MnFe3Si4 (R3)

The starting structure is a calculated one from the Open Quantum Materials Database.

Method
PBEsol: plane-wave DFT (GPAW), gave the structure
MACE-MPA-0: machine-learned potential, relaxed for itself
r2SCAN: meta-GGA DFT (VASP), at the PBEsol geometry

Computing times, on virtual CPUs of a shared Intel Xeon server
Method | k-points | One run
PBEsol (GPAW) | 8×8×8 | 2.2 min on 8 CPUs
r2SCAN (VASP) | 8×8×8 | not given
v2-sregTM (VASP) | 8×8×8 | not given
MACE-MPA-0 | n/a | under 1 s on 1 CPU
PBEsol+DMFT (w2dynamics) | 10×10×10 | not given
One run is the wall time to compute the 8-atom cell from scratch, at fixed geometry with those k-points, plus any analysis of its bands, orbitals and charges, which differs between methods. DMFT's k-points and times are for primitive cells, which can have fewer atoms, and one run covers its bands and all the iterations of its loop.

The formation energy's elemental references include antiferromagnetic fcc Mn. The density of states is a broadened average over interpolated bands, and can be 20% or more from the value at the Fermi level itself. Bulk MnFe3Si4 was computed with parallel spins. At its relaxed geometry under PBEsol, the lower of two antiparallel starts ends within 15 meV per magnetic atom, so the true order is left open. A review of the runs doubts the spin moment per atom from PBEsol (GPAW), as the smearing may have much effect on the result.

Structure
The crystal is trigonal (R3). Its primitive cell in JSON:
{"lattice_angstrom": [[3.1354, -1.8102, 2.563], [0.0, 3.6204, 2.563], [-3.1354, -1.8102, 2.563]], "species": ["Si", "Si", "Si", "Si", "Mn", "Fe", "Fe", "Fe"], "fractional": [[0.7039, 0.7039, 0.7039], [0.0226, 0.208, 0.5195], [0.5195, 0.0226, 0.208], [0.208, 0.5195, 0.0226], [0.0003, 0.0003, 0.0003], [0.5015, 0.224, 0.7276], [0.7276, 0.5015, 0.224], [0.224, 0.7276, 0.5015]]}

Properties
Formation energy (eV/atom): PBEsol gives −0.591, MACE-MPA-0 gives −0.497
Spin moment per atom (μB): PBEsol gives 0.11, r2SCAN gives 0.64
Volume per atom (Å³): PBEsol gives 10.91, MACE-MPA-0 gives 11.02
Bulk modulus (GPa): MACE-MPA-0 gives 164
Density of states at E_F (states/eV per atom): PBEsol gives 0.78, r2SCAN gives 0.56

It has no band gap in PBEsol, and the states at the Fermi level are mainly Fe d and Mn d. Dynamical mean-field theory (PBEsol+DMFT in w2dynamics; U = 6.6 eV and J = 0.82 eV on Fe d; U = 6 eV and J = 0.76 eV on Mn d) describes the paramagnet at 600 K. Such results depend on U and J. The paramagnet is a Fermi liquid. It has a mass enhancement of 1.5 and no large unscreened d moment.

Stability
At 0 K, MACE-MPA-0 finds no imaginary vibration in a supercell of 64 atoms.